Relaxed structures: Co4Cu

Films of Co4Cu with (001) faces were cut to different thicknesses. Each has the bulk's composition, and bare surfaces. Indices refer to the conventional cell of the ordered crystal (Immm). On the cubic axes of the simpler crystal in which Co and Cu aren't told apart, (001) is of the type {110}. The in-plane lattice was held at the bulk's, and all atoms relaxed.

The (001) surface of Co4Cu (Immm), 6.1 Å film, spin-polarized, relaxed in LDA (Quantum ESPRESSO):
5
Lattice="3.4494 0 0 0 2.4297 0 0 0 17.8584" pbc="T T F"
Co 0 0 6.582
Co 1.725 1.215 7.613
Cu 0 0 8.929
Co 1.725 1.215 10.245
Co 0 0 11.276

The (001) surface of Co4Cu (Immm), 12.2 Å film, spin-polarized, relaxed in LDA (Quantum ESPRESSO):
10
Lattice="3.4494 0 0 0 2.4297 0 0 0 23.9397" pbc="T T F"
Co 0 0 6.579
Co 1.725 1.215 7.613
Cu 0 0 8.937
Co 1.725 1.215 10.202
Co 0 0 11.35
Co 1.725 1.215 12.59
Co 0 0 13.738
Cu 1.725 1.215 15.002
Co 0 0 16.326
Co 1.725 1.215 17.361

The (001) surface of Co4Cu (Immm), 18.2 Å film, spin-polarized, relaxed in LDA (Quantum ESPRESSO):
15
Lattice="3.4494 0 0 0 2.4297 0 0 0 30.0209" pbc="T T F"
Co 0 0 6.576
Co 1.725 1.215 7.61
Cu 0 0 8.936
Co 1.725 1.215 10.2
Co 0 0 11.35
Co 1.725 1.215 12.583
Co 0 0 13.741
Cu 1.725 1.215 15.01
Co 0 0 16.28
Co 1.725 1.215 17.438
Co 0 0 18.671
Co 1.725 1.215 19.821
Cu 0 0 21.085
Co 1.725 1.215 22.411
Co 0 0 23.445
